Relaxed structures: Y2Zn2In

One point defect at a time was put into Y2Zn2In: In-on-Y antisite; Zn-on-In antisite; C interstitial. The perfect cell has 30 atoms. Its lattice was held, and the atoms relaxed.

A neutral In-on-Y antisite in Y2Zn2In (P4/mbm), 30-atom cell, relaxed in r2SCAN:
{"group": "Amm2", "cell": {"a": 13.079, "b": 10.199, "c": 10.199}, "sites": [["In", "2a", 0, 0, 0.6669], ["In", "4e", 0.5, 0.2495, 0.2501], ["In", "8f", 0.1678, 0.2455, 0.2508], ["Y", "2a", 0, 0, 0.3302], ["Y", "4c", 0.3336, 0, 0.6735], ["Y", "4c", 0.3349, 0, 0.3284], ["Y", "4d", 0, 0.1748, 0.9974], ["Y", "8f", 0.3308, 0.1718, 0], ["Zn", "2b", 0.5, 0, 0.1226], ["Zn", "2b", 0.5, 0, 0.8782], ["Zn", "4c", 0.1633, 0, 0.8706], ["Zn", "4c", 0.1634, 0, 0.1199], ["Zn", "4e", 0.5, 0.1241, 0.5019], ["Zn", "8f", 0.1683, 0.1226, 0.5038]]}

A neutral In-on-Y antisite in Y2Zn2In (P4/mbm), 30-atom cell, relaxed in PBEsol:
{"group": "Amm2", "cell": {"a": 12.876, "b": 10.108, "c": 10.108}, "sites": [["In", "2a", 0, 0, 0.6681], ["In", "4e", 0.5, 0.2493, 0.2501], ["In", "8f", 0.1678, 0.2456, 0.2506], ["Y", "2a", 0, 0, 0.3301], ["Y", "4c", 0.3335, 0, 0.6736], ["Y", "4c", 0.3348, 0, 0.3284], ["Y", "4d", 0, 0.1751, 0.9973], ["Y", "8f", 0.3308, 0.1716, 0.9999], ["Zn", "2b", 0.5, 0, 0.1231], ["Zn", "2b", 0.5, 0, 0.8777], ["Zn", "4c", 0.1632, 0, 0.8703], ["Zn", "4c", 0.1635, 0, 0.1206], ["Zn", "4e", 0.5, 0.1247, 0.5017], ["Zn", "8f", 0.1685, 0.123, 0.5037]]}

A neutral Zn-on-In antisite in Y2Zn2In (P4/mbm), 30-atom cell, relaxed in r2SCAN:
{"group": "P4/m", "cell": {"a": 7.212, "c": 13.079}, "sites": [["In", "1c", 0.5, 0.5, 0], ["In", "2g", 0, 0, 0.3278], ["In", "2h", 0.5, 0.5, 0.3317], ["Y", "4k", 0.172, 0.6737, 0.5], ["Y", "8l", 0.1726, 0.673, 0.1644], ["Zn", "1a", 0, 0, 0], ["Zn", "4j", 0.1178, 0.3687, 0], ["Zn", "8l", 0.1229, 0.3776, 0.3328]]}

A neutral Zn-on-In antisite in Y2Zn2In (P4/mbm), 30-atom cell, relaxed in PBEsol:
{"group": "P4/m", "cell": {"a": 7.148, "c": 12.876}, "sites": [["In", "1c", 0.5, 0.5, 0], ["In", "2g", 0, 0, 0.3283], ["In", "2h", 0.5, 0.5, 0.3319], ["Y", "4k", 0.172, 0.6737, 0.5], ["Y", "8l", 0.1725, 0.6731, 0.1645], ["Zn", "1a", 0, 0, 0], ["Zn", "4j", 0.1183, 0.3681, 0], ["Zn", "8l", 0.1235, 0.377, 0.3327]]}

A neutral C interstitial in Y2Zn2In (P4/mbm), 30-atom cell, relaxed in r2SCAN:
{"group": "P4/m", "cell": {"a": 7.212, "c": 13.079}, "sites": [["C", "1c", 0.5, 0.5, 0], ["In", "1b", 0, 0, 0.5], ["In", "1d", 0.5, 0.5, 0.5], ["In", "2g", 0, 0, 0.1612], ["In", "2h", 0.5, 0.5, 0.1751], ["Y", "4j", 0.1941, 0.6621, 0], ["Y", "8l", 0.1735, 0.6734, 0.3343], ["Zn", "4k", 0.1227, 0.3776, 0.5], ["Zn", "8l", 0.1161, 0.3739, 0.1704]]}

A neutral C interstitial in Y2Zn2In (P4/mbm), 30-atom cell, relaxed in PBEsol:
{"group": "P4/m", "cell": {"a": 7.148, "c": 12.876}, "sites": [["C", "1c", 0.5, 0.5, 0], ["In", "1b", 0, 0, 0.5], ["In", "1d", 0.5, 0.5, 0.5], ["In", "2g", 0, 0, 0.1605], ["In", "2h", 0.5, 0.5, 0.1767], ["Y", "4j", 0.1938, 0.6619, 0], ["Y", "8l", 0.1731, 0.6738, 0.3343], ["Zn", "4k", 0.1235, 0.3772, 0.5], ["Zn", "8l", 0.1173, 0.3737, 0.1703]]}
